Crystal record: Hg2ZnS2Se (P3m1)

This crystal was modelled from Cd2ZnS2Se (P3m1; itself made from CdS by substitution) by replacing Cd by Hg.

We optimised the atoms and lattice with plane-wave PBE in VASP, keeping the symmetry. We then ran the hybrid HSE06 (VASP) on the result. For comparison we relaxed it with the machine-learned potential PET-OMAD-S.

Computing times, on virtual CPUs of a shared server
Method | k-points | One run
PBE (VASP) | 7×7×3 | not given
r2SCAN (GPAW) | 7×7×3 | 6.7 min on 4 CPUs
HSE06 (VASP) | 4×4×2 | not given
PET-OMAD-S | n/a | under 1 s on 1 CPU
One run is the wall time to compute the 6-atom cell from scratch, at fixed geometry with those k-points, plus any analysis of its bands, orbitals and charges, which differs between methods.

Spin-orbit coupling is left out of the properties listed below, though the crystal holds Hg. The formation energy's elemental references include the S8 molecule.

data_Hg2ZnS2Se
_symmetry_space_group_name_H-M 'P3m1'
_symmetry_Int_Tables_number 156
_cell_length_a 4.157
_cell_length_b 4.157
_cell_length_c 10.354
_cell_angle_alpha 90
_cell_angle_beta 90
_cell_angle_gamma 120
loop_
_atom_site_label
_atom_site_fract_x
_atom_site_fract_y
_atom_site_fract_z
S1 0 0 0.7481
S2 0.6667 0.3333 0.4051
Zn1 0.3333 0.6667 0.3436
Se1 0.3333 0.6667 0.1044
Hg1 0 0 0.9941
Hg2 0.6667 0.3333 0.6547

At 0 K, PBE finds no imaginary vibration at the zone centre, though PET-OMAD-S finds a vibration that is very soft or unstable.

Property | Method and value
Band gap (eV) | PBE gives 0.00, HSE06 gives 0.44
Formation energy (eV/atom) | PBE gives −0.305, PET-OMAD-S gives −0.342
Volume per atom (Å³) | PBE gives 25.83, PET-OMAD-S gives 24.25
Bulk modulus (GPa) | PBE gives 51, PET-OMAD-S gives 58
Highest TO phonon at Γ (cm⁻¹) | PBE gives 273, PET-OMAD-S gives 289

It has no band gap in PBE. In GPAW, PBE gives a formation energy of −0.348 eV/atom. The force field Stillinger-Weber disagrees on the highest TO phonon at Γ, giving 420 cm⁻¹.